Crystal record: CdPbCSe (I212121)

CdPbCSe was modelled from ZnSnCSe (I212121; itself made from ZnSnP2 by substitution) by replacing Zn by Cd, then replacing Sn by Pb.

The geometry is from PBE (GPAW, 550 eV cutoff) under symmetry constraints. Values from the machine-learned potential PET-MAD-S 1.6 follow a separate relaxation.

Computing times, on virtual CPUs of a shared server
Method | k-points | One run
PBE (GPAW) | 6×6×6 | 3.4 min on 4 CPUs
PET-MAD-S 1.6 | n/a | under 1 s on 1 CPU
One run is the wall time to compute the 8-atom cell from scratch, at fixed geometry with those k-points, plus any analysis of its bands, orbitals and charges, which differs between methods.

The formation energy's elemental references include diamond-cubic C.

The crystal is orthorhombic (I212121). Its primitive cell in POSCAR format:
CdPbCSe
1.0
2.856 -2.814 -6.0066
-2.856 2.814 -6.0066
2.856 2.814 6.0066
C Cd Se Pb
2 2 2 2
Direct
0.0015 0.75 0.7515
0.4985 0.25 0.7485
0.8378 0.5878 0.25
0.6622 0.9122 0.75
0.75 0.989 0.239
0.25 0.511 0.261
0.3439 0.0939 0.25
0.1561 0.4061 0.75

Cd has 2 C at 2.27 and 2 Se at 2.76 Å; Pb has 2 C at 2.30 and 2 Se at 2.78 Å.

At 0 K, PET-MAD-S 1.6 finds no imaginary vibration in a supercell of 64 atoms. In PBE it is unstable against its elements.

Property | PBE | PET-MAD-S 1.6
Formation energy (eV/atom) | 0.572 | 0.510
Volume per atom (Å³) | 24.14 | 23.73
Bulk modulus (GPa) | n/a | 66

It has no band gap in PBE.